Relaxed structures: CoNiB2

In CoNiB2, one Ni atom in 6 was replaced by Mn or Cu. All runs used one cell of 24 atoms, in which the atoms and the lattice relaxed.

Mn substituting for Ni in CoNiB2 (C2/m), 1 in 6, relaxed in PBEsol (VASP):
24
Lattice="3.6067 -4.2954 0.0034 -3.6067 -4.2954 -0.0034 -0.0057 0 -5.9725" pbc="T T T"
Co -2.598 -4.295 -5.257
B -0.538 -7.179 -5.235
Co 0.996 -5.718 -5.227
B -0.534 -4.295 -5.229
Co 0.996 -2.873 -5.227
B -0.538 -1.411 -5.235
B 0.484 -7.171 -3.756
B 0.484 -1.419 -3.756
Ni -1.065 -5.718 -3.732
B 0.544 -4.295 -3.749
Mn 2.616 -4.295 -3.68
Ni -1.065 -2.873 -3.732
B -0.511 -7.172 -2.233
Ni 1.026 -5.748 -2.231
Ni -2.539 -4.295 -2.215
B -0.499 -4.295 -2.235
Ni 1.026 -2.842 -2.231
B -0.511 -1.419 -2.233
Co -0.999 -5.715 -0.763
Co 2.578 -4.295 -0.789
Co -0.999 -2.876 -0.763
B 0.525 -7.152 -0.721
B 0.526 -4.295 -0.724
B 0.525 -1.438 -0.721

Cu substituting for Ni in CoNiB2 (C2/m), 1 in 6, relaxed in PBEsol (VASP):
24
Lattice="3.6189 -4.3174 0.008 -3.6189 -4.3174 -0.008 -0.0132 0 -5.9629" pbc="T T T"
B -0.523 -7.167 -5.25
Co 1.016 -5.733 -5.208
Co -2.625 -4.317 -5.197
B -0.554 -4.317 -5.245
Co 1.016 -2.902 -5.208
B -0.523 -1.468 -5.25
B 0.499 -7.167 -3.74
Ni -1.079 -5.77 -3.736
B 0.425 -4.317 -3.741
Cu 2.508 -4.317 -3.724
Ni -1.079 -2.865 -3.736
B 0.499 -1.468 -3.74
Ni -2.57 -4.317 -2.251
B -0.481 -7.162 -2.21
Ni 1.07 -5.733 -2.22
B -0.511 -4.317 -2.217
Ni 1.07 -2.902 -2.22
B -0.481 -1.473 -2.21
Co -1.028 -5.753 -0.758
Co 2.619 -4.317 -0.755
Co -1.028 -2.882 -0.758
B 0.537 -7.194 -0.727
B 0.528 -4.317 -0.727
B 0.537 -1.441 -0.727
